Relaxed structures: Na3TaS4

Films of Na3TaS4 with (100) faces were cut to different thicknesses. Each has the bulk's composition, and bare surfaces. Indices refer to the conventional cell of the ordered crystal (I-42m). The in-plane lattice was held at the bulk's, and all atoms relaxed.

The (100) surface of Na3TaS4 (I-42m), 6.2 Å film, relaxed in HSE06:
16
Lattice="11.8505 0 0 0 6.1952 0 0 0 18.7155" pbc="T T F"
S 7.576 0.955 7.261
S 4.274 5.241 7.261
Na 5.925 3.098 7.361
Ta 5.925 0 8.492
Na 2.355 0.857 8.673
Na 9.496 5.338 8.673
S 10.877 1.515 8.936
S 0.973 4.68 8.936
S 4.952 1.583 9.78
S 6.898 4.613 9.78
Na 8.28 2.241 10.043
Na 3.57 3.954 10.043
Ta 0 3.098 10.223
Na 0 0 11.354
S 1.651 2.143 11.455
S 10.199 4.052 11.455

The (100) surface of Na3TaS4 (I-42m), 6.2 Å film, relaxed in PBEsol:
16
Lattice="11.7775 0 0 0 6.1555 0 0 0 18.7155" pbc="T T F"
S 7.55 0.941 7.326
S 4.227 5.215 7.326
Na 5.889 3.078 7.423
Ta 5.889 0 8.562
Na 2.343 0.897 8.669
Na 9.434 5.258 8.669
S 10.826 1.482 8.867
S 0.952 4.673 8.867
S 4.937 1.595 9.848
S 6.84 4.56 9.848
Na 8.232 2.18 10.046
Na 3.546 3.975 10.046
Ta 0 3.078 10.153
Na 0 0 11.292
S 1.662 2.137 11.389
S 10.116 4.018 11.389

The (100) surface of Na3TaS4 (I-42m), 6.2 Å film, relaxed in r2SCAN:
16
Lattice="11.7947 0 0 0 6.1737 0 0 0 18.7155" pbc="T T F"
S 7.556 0.95 7.25
S 4.239 5.223 7.25
Na 5.897 3.087 7.349
Ta 5.897 0 8.479
Na 2.326 0.885 8.651
Na 9.469 5.289 8.651
S 10.822 1.502 8.946
S 0.973 4.672 8.946
S 4.924 1.585 9.769
S 6.87 4.588 9.769
Na 8.223 2.202 10.065
Na 3.572 3.972 10.065
Ta 0 3.087 10.236
Na 0 0 11.366
S 1.659 2.136 11.466
S 10.136 4.037 11.466

The (100) surface of Na3TaS4 (I-42m), 9.2 Å film, relaxed in HSE06:
24
Lattice="11.8505 0 0 0 6.1952 0 0 0 21.7932" pbc="T T F"
S 10.352 2.121 6.344
S 1.499 4.074 6.344
Ta 0 3.098 7.683
Na 9.425 0.179 7.784
Na 2.426 6.017 7.784
Na 5.925 3.098 8.27
S 1.158 1.68 9.108
S 10.693 4.516 9.108
S 7.3 1.254 9.581
S 4.551 4.942 9.581
Na 0 0 10.897
Ta 5.925 0 10.897
Na 2.625 3.098 10.897
Na 9.226 3.098 10.897
S 4.551 1.254 12.213
S 7.3 4.942 12.213
S 10.693 1.68 12.686
S 1.158 4.516 12.686
Na 5.925 3.098 13.523
Na 2.426 0.179 14.01
Na 9.425 6.017 14.01
Ta 0 3.098 14.11
S 1.499 2.121 15.449
S 10.352 4.074 15.449

The (100) surface of Na3TaS4 (I-42m), 9.2 Å film, relaxed in PBEsol:
24
Lattice="11.7775 0 0 0 6.1555 0 0 0 21.7932" pbc="T T F"
S 10.264 2.135 6.341
S 1.513 4.021 6.341
Ta 0 3.078 7.692
Na 9.378 0.196 7.796
Na 2.4 5.959 7.796
Na 5.889 3.078 8.289
S 1.134 1.652 9.116
S 10.644 4.504 9.116
S 7.274 1.249 9.589
S 4.503 4.906 9.589
Na 0 0 10.897
Ta 5.889 0 10.897
Na 2.591 3.078 10.897
Na 9.187 3.078 10.897
S 4.503 1.249 12.204
S 7.274 4.906 12.204
S 10.644 1.652 12.677
S 1.134 4.504 12.677
Na 5.889 3.078 13.504
Na 2.4 0.196 13.997
Na 9.378 5.959 13.997
Ta 0 3.078 14.102
S 1.513 2.135 15.453
S 10.264 4.021 15.453

The (100) surface of Na3TaS4 (I-42m), 9.2 Å film, relaxed in r2SCAN:
24
Lattice="11.7947 0 0 0 6.1737 0 0 0 21.7932" pbc="T T F"
S 10.291 2.11 6.353
S 1.503 4.064 6.353
Ta 0 3.087 7.695
Na 9.351 0.179 7.801
Na 2.444 5.994 7.801
Na 5.897 3.087 8.214
S 1.161 1.67 9.12
S 10.634 4.503 9.12
S 7.269 1.261 9.578
S 4.526 4.912 9.578
Na 0 0 10.897
Ta 5.897 0 10.897
Na 2.638 3.087 10.897
Na 9.157 3.087 10.897
S 4.526 1.261 12.215
S 7.269 4.912 12.215
S 10.634 1.67 12.673
S 1.161 4.503 12.673
Na 5.897 3.087 13.58
Na 2.444 0.179 13.992
Na 9.351 5.994 13.992
Ta 0 3.087 14.098
S 1.503 2.11 15.44
S 10.291 4.064 15.44

The (100) surface of Na3TaS4 (I-42m), 12.3 Å film, relaxed in HSE06:
32
Lattice="11.8505 0 0 0 6.1952 0 0 0 24.871" pbc="T T F"
S 10.204 2.32 6.656
S 1.646 3.875 6.656
Na 9.555 0.044 7.787
Na 2.295 6.152 7.787
Ta 0 3.098 7.969
Na 5.925 3.098 8.113
S 7.343 1.206 9.292
S 4.507 4.989 9.292
S 0.951 1.566 9.398
S 10.899 4.629 9.398
Ta 5.925 0 10.616
Na 9.161 2.972 10.738
Na 2.689 3.223 10.738
Na 0 0 11.381
S 4.584 1.333 11.872
S 7.266 4.862 11.872
S 10.51 1.765 12.999
S 1.341 4.431 12.999
Na 5.925 3.098 13.49
Na 3.236 0.126 14.133
Na 8.614 6.069 14.133
Ta 0 3.098 14.255
S 6.876 1.531 15.473
S 4.974 4.664 15.473
S 1.418 1.892 15.579
S 10.432 4.304 15.579
Na 0 0 16.758
Ta 5.925 0 16.902
Na 3.63 3.054 17.084
Na 8.221 3.141 17.084
S 4.279 0.777 18.215
S 7.571 5.418 18.215

The (100) surface of Na3TaS4 (I-42m), 12.3 Å film, relaxed in PBEsol:
32
Lattice="11.7775 0 0 0 6.1555 0 0 0 24.871" pbc="T T F"
S 10.049 2.419 6.807
S 1.729 3.736 6.807
Na 9.568 0.039 7.855
Na 2.209 6.116 7.855
Ta 0 3.078 8.094
Na 5.889 3.078 8.058
S 7.304 1.214 9.251
S 4.474 4.941 9.251
S 0.814 1.489 9.521
S 10.964 4.666 9.521
Ta 5.889 0 10.567
Na 9.175 2.908 10.69
Na 2.603 3.247 10.69
Na 0 0 11.606
S 4.494 1.299 11.804
S 7.284 4.857 11.804
S 10.383 1.779 13.067
S 1.395 4.377 13.067
Na 5.889 3.078 13.265
Na 3.286 0.17 14.18
Na 8.491 5.986 14.18
Ta 0 3.078 14.304
S 6.702 1.588 15.35
S 5.075 4.567 15.35
S 1.415 1.864 15.62
S 10.362 4.292 15.62
Na 0 0 16.813
Ta 5.889 0 16.777
Na 3.68 3.038 17.016
Na 8.098 3.117 17.016
S 4.16 0.659 18.064
S 7.617 5.497 18.064

The (100) surface of Na3TaS4 (I-42m), 12.3 Å film, relaxed in r2SCAN:
32
Lattice="11.7947 0 0 0 6.1737 0 0 0 24.871" pbc="T T F"
S 10.127 2.333 6.689
S 1.668 3.841 6.689
Na 9.496 0.034 7.803
Na 2.299 6.14 7.803
Ta 0 3.087 8.001
Na 5.897 3.087 8.036
S 7.306 1.222 9.288
S 4.489 4.952 9.288
S 0.929 1.545 9.43
S 10.866 4.629 9.43
Ta 5.897 0 10.614
Na 9.12 2.95 10.735
Na 2.675 3.224 10.735
Na 0 0 11.428
S 4.536 1.321 11.87
S 7.258 4.853 11.87
S 10.434 1.766 13.001
S 1.361 4.408 13.001
Na 5.897 3.087 13.443
Na 3.223 0.137 14.136
Na 8.572 6.037 14.136
Ta 0 3.087 14.257
S 6.826 1.542 15.441
S 4.968 4.632 15.441
S 1.408 1.865 15.583
S 10.387 4.309 15.583
Na 0 0 16.835
Ta 5.897 0 16.87
Na 3.599 3.053 17.068
Na 8.196 3.12 17.068
S 4.23 0.754 18.182
S 7.565 5.42 18.182

The (100) surface of Na3TaS4 (I-42m), 15.4 Å film, relaxed in HSE06:
40
Lattice="11.8505 0 0 0 6.1952 0 0 0 27.9487" pbc="T T F"
S 10.264 2.243 6.487
S 1.586 3.952 6.487
Na 9.508 0.049 7.663
Na 2.343 6.146 7.663
Ta 0 3.098 7.817
Na 5.925 3.098 8.4
S 1.047 1.608 9.235
S 10.803 4.588 9.235
S 7.386 1.131 9.423
S 4.464 5.064 9.423
Na 2.765 3.12 10.712
Na 9.086 3.075 10.712
Ta 5.925 0 10.767
Na 0 0 11.129
S 4.71 1.421 12.057
S 7.141 4.775 12.057
S 10.485 1.786 12.716
S 1.366 4.41 12.716
Na 3.119 0 13.974
Na 8.731 0 13.974
Ta 0 3.098 13.974
Na 5.925 3.098 13.974
S 1.366 1.786 15.233
S 10.485 4.41 15.233
S 7.141 1.421 15.892
S 4.71 4.775 15.892
Na 0 0 16.82
Ta 5.925 0 17.181
Na 2.765 3.075 17.236
Na 9.086 3.12 17.236
S 4.464 1.131 18.525
S 7.386 5.064 18.525
S 10.803 1.608 18.714
S 1.047 4.588 18.714
Na 5.925 3.098 19.548
Ta 0 3.098 20.132
Na 2.343 0.049 20.285
Na 9.508 6.146 20.285
S 1.586 2.243 21.462
S 10.264 3.952 21.462

The (100) surface of Na3TaS4 (I-42m), 15.4 Å film, relaxed in PBEsol:
40
Lattice="11.7775 0 0 0 6.1555 0 0 0 27.9487" pbc="T T F"
S 10.117 2.328 6.598
S 1.66 3.827 6.598
Na 9.522 0.008 7.641
Na 2.256 6.148 7.641
Ta 0 3.078 7.915
Na 5.889 3.078 8.584
S 0.941 1.53 9.323
S 10.837 4.626 9.323
S 7.395 1.07 9.422
S 4.382 5.085 9.422
Na 9.084 3.027 10.663
Na 2.694 3.129 10.663
Ta 5.889 0 10.762
Na 0 0 11.291
S 4.703 1.465 12.032
S 7.075 4.69 12.032
S 10.38 1.777 12.743
S 1.398 4.378 12.743
Na 3.185 0 13.974
Na 8.592 0 13.974
Ta 0 3.078 13.974
Na 5.889 3.078 13.974
S 1.398 1.777 15.206
S 10.38 4.378 15.206
S 7.075 1.465 15.917
S 4.703 4.69 15.917
Na 0 0 16.658
Ta 5.889 0 17.187
Na 2.694 3.027 17.286
Na 9.084 3.129 17.286
S 4.382 1.07 18.527
S 7.395 5.085 18.527
S 10.837 1.53 18.626
S 0.941 4.626 18.626
Na 5.889 3.078 19.365
Ta 0 3.078 20.034
Na 2.256 0.008 20.308
Na 9.522 6.148 20.308
S 1.66 2.328 21.35
S 10.117 3.827 21.35

The (100) surface of Na3TaS4 (I-42m), 15.4 Å film, relaxed in r2SCAN:
40
Lattice="11.7947 0 0 0 6.1737 0 0 0 27.9487" pbc="T T F"
S 10.186 2.254 6.527
S 1.609 3.919 6.527
Na 9.451 0.017 7.649
Na 2.344 6.157 7.649
Ta 0 3.087 7.856
Na 5.897 3.087 8.38
S 1.03 1.584 9.27
S 10.765 4.59 9.27
S 7.367 1.122 9.417
S 4.427 5.052 9.417
Na 2.756 3.12 10.71
Na 9.038 3.054 10.71
Ta 5.897 0 10.765
Na 0 0 11.173
S 4.687 1.431 12.056
S 7.108 4.743 12.056
S 10.418 1.776 12.721
S 1.376 4.398 12.721
Na 3.129 0 13.974
Na 8.666 0 13.974
Ta 0 3.087 13.974
Na 5.897 3.087 13.974
S 1.376 1.776 15.228
S 10.418 4.398 15.228
S 7.108 1.431 15.893
S 4.687 4.743 15.893
Na 0 0 16.776
Ta 5.897 0 17.183
Na 2.756 3.054 17.238
Na 9.038 3.12 17.238
S 4.427 1.122 18.531
S 7.367 5.052 18.531
S 10.765 1.584 18.678
S 1.03 4.59 18.678
Na 5.897 3.087 19.569
Ta 0 3.087 20.092
Na 2.344 0.017 20.3
Na 9.451 6.157 20.3
S 1.609 2.254 21.422
S 10.186 3.919 21.422
